Relaxed structures: Ba5Se4Te

In Ba5Se4Te, a fraction x of the Se atoms was replaced by S. Every composition used one cell of 10 atoms with 4 of these sites, and the atoms and the lattice relaxed.

Ba5Se3STe (Cm), relaxed in PBEsol (VASP):
{"group": "Cm", "cell": {"a": 14.699, "b": 6.61, "c": 10.405, "beta": 134.93}, "sites": [["Ba", "2a", 0.0027, 0, 0.0079], ["Ba", "2a", 0.1047, 0.5, 0.4138], ["Ba", "2a", 0.1891, 0, 0.7888], ["Ba", "2a", 0.3144, 0.5, 0.2069], ["Ba", "2a", 0.3888, 0, 0.5826], ["S", "2a", 0.1025, 0, 0.4035], ["Se", "2a", 0.1981, 0.5, 0.8009], ["Se", "2a", 0.3009, 0, 0.1964], ["Se", "2a", 0.3968, 0.5, 0.5975], ["Te", "2a", 0.0021, 0.5, 0.0017]]}

Ba5Se3STe (Cm), relaxed in r2SCAN (VASP):
{"group": "Cm", "cell": {"a": 14.923, "b": 6.709, "c": 10.563, "beta": 134.94}, "sites": [["Ba", "2a", 0.1078, 0.5, 0.7935], ["Ba", "2a", 0.1909, 0, 0.586], ["Ba", "2a", 0.3062, 0.5, 0.4173], ["Ba", "2a", 0.3999, 0, 0.2109], ["Ba", "2a", 0.495, 0.5, 0.9923], ["S", "2a", 0.1988, 0.5, 0.5966], ["Se", "2a", 0.1039, 0, 0.8027], ["Se", "2a", 0.2997, 0, 0.4028], ["Se", "2a", 0.3976, 0.5, 0.1995], ["Te", "2a", 0.0002, 0.5, 0.9984]]}

Ba5Se2S2Te (Cm), relaxed in PBEsol (VASP):
{"group": "Cm", "cell": {"a": 14.605, "b": 6.573, "c": 10.333, "beta": 134.95}, "sites": [["Ba", "2a", 0.008, 0, 0.0101], ["Ba", "2a", 0.0993, 0.5, 0.4105], ["Ba", "2a", 0.1918, 0, 0.7978], ["Ba", "2a", 0.3148, 0.5, 0.2075], ["Ba", "2a", 0.3862, 0, 0.5748], ["S", "2a", 0.1021, 0, 0.404], ["S", "2a", 0.3016, 0, 0.1979], ["Se", "2a", 0.1994, 0.5, 0.8026], ["Se", "2a", 0.3951, 0.5, 0.5957], ["Te", "2a", 0.0018, 0.5, 0.9992]]}

Ba5Se2S2Te (Cm), relaxed in r2SCAN (VASP):
{"group": "Cm", "cell": {"a": 14.827, "b": 6.671, "c": 10.49, "beta": 134.95}, "sites": [["Ba", "2a", 0.0078, 0, 0.0096], ["Ba", "2a", 0.0997, 0.5, 0.4109], ["Ba", "2a", 0.1917, 0, 0.7979], ["Ba", "2a", 0.3146, 0.5, 0.2071], ["Ba", "2a", 0.3862, 0, 0.5751], ["S", "2a", 0.1017, 0, 0.4036], ["S", "2a", 0.3018, 0, 0.1986], ["Se", "2a", 0.1992, 0.5, 0.8021], ["Se", "2a", 0.3955, 0.5, 0.5955], ["Te", "2a", 0.0017, 0.5, 0.9995]]}

Ba5SeS3Te (Cm), relaxed in PBEsol (VASP):
{"group": "Cm", "cell": {"a": 14.493, "b": 6.534, "c": 10.263, "beta": 134.9}, "sites": [["Ba", "2a", 0.0032, 0, 0.9984], ["Ba", "2a", 0.1023, 0.5, 0.7856], ["Ba", "2a", 0.1915, 0, 0.5858], ["Ba", "2a", 0.3118, 0.5, 0.4254], ["Ba", "2a", 0.3908, 0, 0.2042], ["S", "2a", 0.1035, 0, 0.8009], ["S", "2a", 0.1991, 0.5, 0.5963], ["S", "2a", 0.3004, 0, 0.405], ["Se", "2a", 0.3951, 0.5, 0.1959], ["Te", "2a", 0.0022, 0.5, 0.0026]]}

Ba5S4Te (I4/m), relaxed in PBEsol (VASP):
{"group": "I4/m", "cell": {"a": 10.195, "c": 6.494}, "sites": [["Ba", "2a", 0, 0, 0], ["Ba", "8h", 0.1087, 0.6862, 0.5], ["S", "8h", 0.1043, 0.6986, 0], ["Te", "2b", 0, 0, 0.5]]}

Ba5S4Te (I4/m), relaxed in r2SCAN (VASP):
{"group": "I4/m", "cell": {"a": 10.348, "c": 6.591}, "sites": [["Ba", "2a", 0, 0, 0], ["Ba", "8h", 0.1088, 0.6863, 0.5], ["S", "8h", 0.1039, 0.6983, 0], ["Te", "2b", 0, 0, 0.5]]}
